Computed properties of Sc2PBi (R-3m)

Sc2PBi was modelled from Lu2PBi (R-3m; itself made from ScP by substitution) by replacing Lu by Sc.

Method
Structure relaxed by PBEsol in the program VASP. Relaxed separately: the machine-learned potential PET-OMat-S.

Computing times, on virtual CPUs of a shared server
Method | k-points | One run
PBEsol (VASP) | 11×11×11 | 2 min on 1 CPU
PET-OMat-S | n/a | under 1 s on 1 CPU
One run is the wall time to compute the 4-atom cell from scratch, at fixed geometry with those k-points, plus any analysis of its bands, orbitals and charges, which differs between methods.

The density of states is a broadened average over interpolated bands, and can be 20% or more from the value at the Fermi level itself. The formation energy's elemental references include orthorhombic P.

Properties
Property | Method and value
Formation energy (eV/atom) | PBEsol gives −1.118, PET-OMat-S gives −1.060
Volume per atom (Å³) | PBEsol gives 21.74, PET-OMat-S gives 22.59
Bulk modulus (GPa) | PET-OMat-S gives 74
Density of states within 0.4 eV of E_F (states/eV per atom) | PBEsol gives 0.52

It has no band gap in PBEsol, and the states at the Fermi level are mainly Sc d and Bi p.

Stability
At 0 K, PET-OMat-S finds no imaginary vibration in a supercell of 16 atoms.

Structure
The crystal is trigonal (R-3m). Its primitive cell in extended XYZ format, in Å:
4
Lattice="-1.9023 3.2949 0 1.9023 3.2949 0 1.9023 -1.0983 -6.9379" pbc="T T T"
P 1.902 1.098 -3.469
Sc 0 2.197 -2.062
Sc 1.902 3.295 -4.876
Bi 0 0 0